Orthorhombic Mn2PtPd3Ni6 from first principles

This crystal was built from Fe2PtPd3Ni6 (Pmm2; itself made from Ni3Fe by substitution) by replacing Fe by Mn.

How was it computed?
We optimised the atoms and lattice with plane-wave PBE in VASP, keeping the symmetry. For comparison we relaxed it with the machine-learned potential MACE-MPA-0.

Computing times, on virtual CPUs of a shared server
Method | k-points | One run
PBE (VASP) | 8×9×3 | 2.2 min on 16 CPUs
MACE-MPA-0 | n/a | under 1 s on 1 CPU
One run is the wall time to compute the 12-atom cell from scratch, at fixed geometry with those k-points, plus any analysis of its bands, orbitals and charges, which differs between methods.

The formation energy's elemental references include antiferromagnetic fcc Mn. The spins were started parallel, and another order may lie lower.

What does the calculation predict?
Property | Method and value
Formation energy (eV/atom) | PBE gives −0.086, MACE-MPA-0 gives −0.093
Spin moment per atom (μB) | PBE gives 1.04
Volume per atom (Å³) | PBE gives 12.94, MACE-MPA-0 gives 12.98
Bulk modulus (GPa) | MACE-MPA-0 gives 174

It has no band gap in PBE, and the states at the Fermi level are mainly Ni d.

What is known of its stability?
At 0 K, MACE-MPA-0 finds no imaginary vibration in a supercell of 48 atoms.

Where are the atoms?
The crystal is orthorhombic (Pmm2). Its primitive cell in JSON:
{"lattice_angstrom": [[3.7327, 0.0, 0.0], [0.0, 3.6884, 0.0], [0.0, 0.0, 11.2813]], "species": ["Mn", "Mn", "Ni", "Ni", "Ni", "Ni", "Ni", "Ni", "Pd", "Pd", "Pd", "Pt"], "fractional": [[0.0, 0.0, 0.0079], [0.0, 0.0, 0.3203], [0.0, 0.5, 0.1579], [0.5, 0.5, 0.0069], [0.5, 0.0, 0.1574], [0.5, 0.0, 0.5041], [0.0, 0.5, 0.8408], [0.5, 0.5, 0.67], [0.0, 0.5, 0.4968], [0.5, 0.5, 0.3226], [0.5, 0.0, 0.8443], [0.0, 0.0, 0.671]]}